HfZrNi4Si4 (Cmme)

This crystal was modelled from HfNi2Si2 (I4/mmm) by making a 2 + 2 superlattice of Hf and Zr (110) planes.

We optimised the atoms and lattice with plane-wave r2SCAN in VASP, keeping the symmetry. For comparison we relaxed it with the machine-learned potential MACE-MPA-0 and optPBE-vdW (VASP).

Computing times, on virtual CPUs of a shared Intel Xeon server
Method | k-points | One run
r2SCAN (VASP) | 6×6×3 | not given
optPBE-vdW (VASP) | 6×6×3 | not given
MACE-MPA-0 | n/a | under 1 s on 1 CPU
PBEsol+DMFT (w2dynamics) | 8×8×4 | 19 min on 16 CPUs
One run is the wall time to compute the 20-atom cell from scratch, at fixed geometry with those k-points, plus any analysis of its bands, orbitals and charges, which differs between methods. DMFT's k-points and times are for primitive cells, which can have fewer atoms, and one run covers its bands and all the iterations of its loop.

The properties listed below are for a state with no moment on Ni. optPBE-vdW is a nonlocal van der Waals functional whose exchange was fitted to molecular dimers. The density of states is a broadened average over interpolated bands, and can be 20% or more from the value at the Fermi level itself.

The crystal is orthorhombic (Cmme). Its primitive cell in extended XYZ format, in Å:
20
Lattice="5.2876 0 0 -2.6438 4.8064 0 0 0 10.5732" pbc="T T T"
Si 0 3.647 10.566
Si 0 3.657 5.294
Si 2.644 3.647 2.651
Si 2.644 3.657 7.922
Si 2.644 1.16 10.566
Si 2.644 1.15 5.294
Si 0 1.16 2.651
Si 0 1.15 7.922
Ni 1.322 2.403 1.322
Ni 1.322 2.403 6.608
Ni -1.322 2.403 3.982
Ni -1.322 2.403 9.235
Ni -1.322 2.403 1.322
Ni -1.322 2.403 6.608
Ni 1.322 2.403 3.982
Ni 1.322 2.403 9.235
Zr 0 0 10.571
Zr 2.644 0 2.645
Hf 0 0 5.288
Hf 2.644 0 7.928

At 0 K, MACE-MPA-0 finds no imaginary vibration in a supercell of 80 atoms.

Property | Method and value
Formation energy (eV/atom) | r2SCAN gives −0.814, MACE-MPA-0 gives −0.802, optPBE-vdW gives −0.720
Volume per atom (Å³) | r2SCAN gives 13.44, MACE-MPA-0 gives 13.70, optPBE-vdW gives 13.89
Bulk modulus (GPa) | MACE-MPA-0 gives 160
Density of states within 0.4 eV of E_F (states/eV per atom) | r2SCAN gives 0.54, optPBE-vdW gives 0.59

It has no band gap in r2SCAN, and the states at the Fermi level are mainly Ni d. Dynamical mean-field theory (PBEsol+DMFT in w2dynamics; U = 8.5 eV and J = 0.93 eV on Ni d) describes the paramagnet at 600 K. Such results depend on U and J. The paramagnet is a Fermi liquid. It has a mass enhancement of 1.1 and no large unscreened d moment.